Relaxed structures: In7GaSb5As3

Hydrostatic pressure was applied to In7GaSb5As3. The atoms and the lattice relaxed at each pressure.

In7GaSb5As3 (P3m1), relaxed in GAM (VASP):
{"group": "P3m1", "cell": {"a": 4.613, "c": 30.392}, "sites": [["As", "1a", 0, 0, 0.2176], ["As", "1a", 0, 0, 0.9684], ["As", "1c", "2/3", "1/3", 0.598], ["Ga", "1a", 0, 0, 0.6219], ["In", "1a", 0, 0, 0.1277], ["In", "1a", 0, 0, 0.3769], ["In", "1a", 0, 0, 0.8784], ["In", "1c", "2/3", "1/3", 0.2456], ["In", "1c", "2/3", "1/3", 0.508], ["In", "1c", "2/3", "1/3", 0.7473], ["In", "1c", "2/3", "1/3", 0.9965], ["Sb", "1a", 0, 0, 0.4727], ["Sb", "1a", 0, 0, 0.7127], ["Sb", "1c", "2/3", "1/3", 0.0929], ["Sb", "1c", "2/3", "1/3", 0.3421], ["Sb", "1c", "2/3", "1/3", 0.8434]]}

In7GaSb5As3 (P3m1), at 2 GPa, relaxed in r2SCAN (VASP):
{"group": "P3m1", "cell": {"a": 4.415, "c": 29.192}, "sites": [["As", "1a", 0, 0, 0.2179], ["As", "1a", 0, 0, 0.9688], ["As", "1c", "2/3", "1/3", 0.5991], ["Ga", "1a", 0, 0, 0.6211], ["In", "1a", 0, 0, 0.1281], ["In", "1a", 0, 0, 0.3773], ["In", "1a", 0, 0, 0.879], ["In", "1c", "2/3", "1/3", 0.2451], ["In", "1c", "2/3", "1/3", 0.5091], ["In", "1c", "2/3", "1/3", 0.7475], ["In", "1c", "2/3", "1/3", 0.9961], ["Sb", "1a", 0, 0, 0.4727], ["Sb", "1a", 0, 0, 0.7117], ["Sb", "1c", "2/3", "1/3", 0.0922], ["Sb", "1c", "2/3", "1/3", 0.3413], ["Sb", "1c", "2/3", "1/3", 0.843]]}

In7GaSb5As3 (P3m1), at 2 GPa, relaxed in PBEsol (VASP):
{"group": "P3m1", "cell": {"a": 4.393, "c": 29.024}, "sites": [["As", "1a", 0, 0, 0.218], ["As", "1a", 0, 0, 0.9689], ["As", "1c", "2/3", "1/3", 0.5994], ["Ga", "1a", 0, 0, 0.6208], ["In", "1a", 0, 0, 0.128], ["In", "1a", 0, 0, 0.3774], ["In", "1a", 0, 0, 0.879], ["In", "1c", "2/3", "1/3", 0.2451], ["In", "1c", "2/3", "1/3", 0.5092], ["In", "1c", "2/3", "1/3", 0.7475], ["In", "1c", "2/3", "1/3", 0.996], ["Sb", "1a", 0, 0, 0.4728], ["Sb", "1a", 0, 0, 0.7116], ["Sb", "1c", "2/3", "1/3", 0.0921], ["Sb", "1c", "2/3", "1/3", 0.3413], ["Sb", "1c", "2/3", "1/3", 0.8429]]}

In7GaSb5As3 (P3m1), at 2 GPa, relaxed in GAM (VASP):
{"group": "P3m1", "cell": {"a": 4.529, "c": 29.898}, "sites": [["As", "1a", 0, 0, 0.2177], ["As", "1a", 0, 0, 0.9685], ["As", "1c", "2/3", "1/3", 0.5985], ["Ga", "1a", 0, 0, 0.6218], ["In", "1a", 0, 0, 0.1277], ["In", "1a", 0, 0, 0.377], ["In", "1a", 0, 0, 0.8786], ["In", "1c", "2/3", "1/3", 0.2454], ["In", "1c", "2/3", "1/3", 0.5084], ["In", "1c", "2/3", "1/3", 0.7475], ["In", "1c", "2/3", "1/3", 0.9963], ["Sb", "1a", 0, 0, 0.4727], ["Sb", "1a", 0, 0, 0.7124], ["Sb", "1c", "2/3", "1/3", 0.0925], ["Sb", "1c", "2/3", "1/3", 0.3417], ["Sb", "1c", "2/3", "1/3", 0.8432]]}

In7GaSb5As3 (P3m1), at 4 GPa, relaxed in r2SCAN (VASP):
{"group": "P3m1", "cell": {"a": 4.363, "c": 28.915}, "sites": [["As", "1a", 0, 0, 0.2179], ["As", "1a", 0, 0, 0.9689], ["As", "1c", "2/3", "1/3", 0.5994], ["Ga", "1a", 0, 0, 0.621], ["In", "1a", 0, 0, 0.1281], ["In", "1a", 0, 0, 0.3774], ["In", "1a", 0, 0, 0.8792], ["In", "1c", "2/3", "1/3", 0.245], ["In", "1c", "2/3", "1/3", 0.5094], ["In", "1c", "2/3", "1/3", 0.7476], ["In", "1c", "2/3", "1/3", 0.996], ["Sb", "1a", 0, 0, 0.4727], ["Sb", "1a", 0, 0, 0.7114], ["Sb", "1c", "2/3", "1/3", 0.0919], ["Sb", "1c", "2/3", "1/3", 0.3411], ["Sb", "1c", "2/3", "1/3", 0.8429]]}

In7GaSb5As3 (P3m1), at 4 GPa, relaxed in PBEsol (VASP):
{"group": "P3m1", "cell": {"a": 4.341, "c": 28.746}, "sites": [["As", "1a", 0, 0, 0.2181], ["As", "1a", 0, 0, 0.969], ["As", "1c", "2/3", "1/3", 0.5997], ["Ga", "1a", 0, 0, 0.6205], ["In", "1a", 0, 0, 0.1282], ["In", "1a", 0, 0, 0.3775], ["In", "1a", 0, 0, 0.8792], ["In", "1c", "2/3", "1/3", 0.2451], ["In", "1c", "2/3", "1/3", 0.5095], ["In", "1c", "2/3", "1/3", 0.7475], ["In", "1c", "2/3", "1/3", 0.996], ["Sb", "1a", 0, 0, 0.4728], ["Sb", "1a", 0, 0, 0.7112], ["Sb", "1c", "2/3", "1/3", 0.0919], ["Sb", "1c", "2/3", "1/3", 0.3411], ["Sb", "1c", "2/3", "1/3", 0.8427]]}

In7GaSb5As3 (P3m1), at 4 GPa, relaxed in GAM (VASP):
{"group": "P3m1", "cell": {"a": 4.462, "c": 29.514}, "sites": [["As", "1a", 0, 0, 0.2178], ["As", "1a", 0, 0, 0.9687], ["As", "1c", "2/3", "1/3", 0.5988], ["Ga", "1a", 0, 0, 0.6215], ["In", "1a", 0, 0, 0.1279], ["In", "1a", 0, 0, 0.3772], ["In", "1a", 0, 0, 0.8788], ["In", "1c", "2/3", "1/3", 0.2453], ["In", "1c", "2/3", "1/3", 0.5087], ["In", "1c", "2/3", "1/3", 0.7476], ["In", "1c", "2/3", "1/3", 0.9962], ["Sb", "1a", 0, 0, 0.4726], ["Sb", "1a", 0, 0, 0.7121], ["Sb", "1c", "2/3", "1/3", 0.0923], ["Sb", "1c", "2/3", "1/3", 0.3414], ["Sb", "1c", "2/3", "1/3", 0.8431]]}

In7GaSb5As3 (P3m1), at 8 GPa, relaxed in r2SCAN (VASP):
{"group": "P3m1", "cell": {"a": 4.278, "c": 28.482}, "sites": [["As", "1a", 0, 0, 0.2182], ["As", "1a", 0, 0, 0.9689], ["As", "1c", "2/3", "1/3", 0.5998], ["Ga", "1a", 0, 0, 0.6203], ["In", "1a", 0, 0, 0.1286], ["In", "1a", 0, 0, 0.3778], ["In", "1a", 0, 0, 0.8793], ["In", "1c", "2/3", "1/3", 0.2453], ["In", "1c", "2/3", "1/3", 0.5098], ["In", "1c", "2/3", "1/3", 0.7475], ["In", "1c", "2/3", "1/3", 0.9961], ["Sb", "1a", 0, 0, 0.4727], ["Sb", "1a", 0, 0, 0.7107], ["Sb", "1c", "2/3", "1/3", 0.0917], ["Sb", "1c", "2/3", "1/3", 0.3409], ["Sb", "1c", "2/3", "1/3", 0.8424]]}

In7GaSb5As3 (P3m1), at 8 GPa, relaxed in PBEsol (VASP):
{"group": "P3m1", "cell": {"a": 4.255, "c": 28.309}, "sites": [["As", "1a", 0, 0, 0.2183], ["As", "1a", 0, 0, 0.9692], ["As", "1c", "2/3", "1/3", 0.6002], ["Ga", "1a", 0, 0, 0.6199], ["In", "1a", 0, 0, 0.1286], ["In", "1a", 0, 0, 0.3778], ["In", "1a", 0, 0, 0.8795], ["In", "1c", "2/3", "1/3", 0.2451], ["In", "1c", "2/3", "1/3", 0.5101], ["In", "1c", "2/3", "1/3", 0.7475], ["In", "1c", "2/3", "1/3", 0.996], ["Sb", "1a", 0, 0, 0.4727], ["Sb", "1a", 0, 0, 0.7104], ["Sb", "1c", "2/3", "1/3", 0.0916], ["Sb", "1c", "2/3", "1/3", 0.3408], ["Sb", "1c", "2/3", "1/3", 0.8424]]}

In7GaSb5As3 (P3m1), at 8 GPa, relaxed in GAM (VASP):
{"group": "P3m1", "cell": {"a": 4.357, "c": 28.933}, "sites": [["As", "1a", 0, 0, 0.2179], ["As", "1a", 0, 0, 0.9689], ["As", "1c", "2/3", "1/3", 0.5993], ["Ga", "1a", 0, 0, 0.6211], ["In", "1a", 0, 0, 0.1281], ["In", "1a", 0, 0, 0.3774], ["In", "1a", 0, 0, 0.8792], ["In", "1c", "2/3", "1/3", 0.2451], ["In", "1c", "2/3", "1/3", 0.5093], ["In", "1c", "2/3", "1/3", 0.7478], ["In", "1c", "2/3", "1/3", 0.9961], ["Sb", "1a", 0, 0, 0.4726], ["Sb", "1a", 0, 0, 0.7116], ["Sb", "1c", "2/3", "1/3", 0.0918], ["Sb", "1c", "2/3", "1/3", 0.341], ["Sb", "1c", "2/3", "1/3", 0.8429]]}
